Computed properties of La4AlGa3O12 (P-1)

This crystal was derived from LaGaO3 (Pnma) by replacing 25% of the Ga by Al in an ordered pattern.

The geometry is from PBEsol (420 eV cutoff) under symmetry constraints. Values from the hybrid HSE06 and the machine-learned potential MACE-MPA-0 follow a separate relaxation.

Computing times, on virtual CPUs of a shared AMD EPYC server
Method | k-points | One run
PBEsol | 4×3×4 | 50 s on 1 CPU
r2SCAN | 4×3×4 | 36 s on 1 CPU
HISS | 3×2×3 | 1.7 min on 1 CPU
HSE06 | 3×2×3 | 1.7 min on 1 CPU
MACE-MPA-0 | n/a | under 1 s on 1 CPU
One run is the wall time to compute the 20-atom cell from scratch, at fixed geometry with those k-points, plus any analysis of its bands, orbitals and charges, which differs between methods. Semilocal runs correct the energies, forces and stresses of HISS and HSE06 for a coarse k-mesh, and a single run's time leaves them out.

The HSE06 k-mesh is coarse, which can put its gap about 0.05 eV off. A review of the runs doubts the mean static permittivity from r2SCAN and HISS, as this method may have relaxed the cell to another structure than the given one.

Band gap (eV): PBEsol gives 4.09, HSE06 gives 5.78
Formation energy (eV/atom): PBEsol gives −2.925, HSE06 gives −2.956, MACE-MPA-0 gives −2.994
Volume per atom (Å³): PBEsol gives 11.49, HSE06 gives 11.54, MACE-MPA-0 gives 11.94
Mean static permittivity: PBEsol gives 27.7

In PBEsol the gap is indirect; the valence edge is mainly O p.

At 0 K, PBEsol finds no imaginary vibration at the zone centre. Its PBEsol energy of mixing from LaGaO3 and LaAlO3 in the Pnma structure is +5 meV/atom.

The crystal is triclinic (P-1). Its primitive cell in extended XYZ format, in Å:
20
Lattice="5.4451 -0.0161 -0.0001 -0.0228 7.7097 -0.0033 -0.0001 -0.0023 5.4748" pbc="T T T"
O 5.388 5.719 5.107
O 0.034 1.972 0.364
O 2.757 1.926 2.364
O 2.666 5.765 3.107
O 1.19 0.278 3.94
O 4.232 7.413 1.531
O 1.506 7.423 1.198
O 3.916 0.268 4.273
O 4.026 3.568 4.202
O 1.397 4.124 1.269
O 4.169 4.111 1.408
O 1.253 3.58 4.063
Al -0.011 3.855 -0.002
Ga 2.711 3.846 2.736
Ga 2.722 -0.009 2.737
Ga 0 0 0
La 0.082 5.761 2.713
La 5.34 1.931 2.759
La 2.614 1.938 5.444
La 2.808 5.753 0.027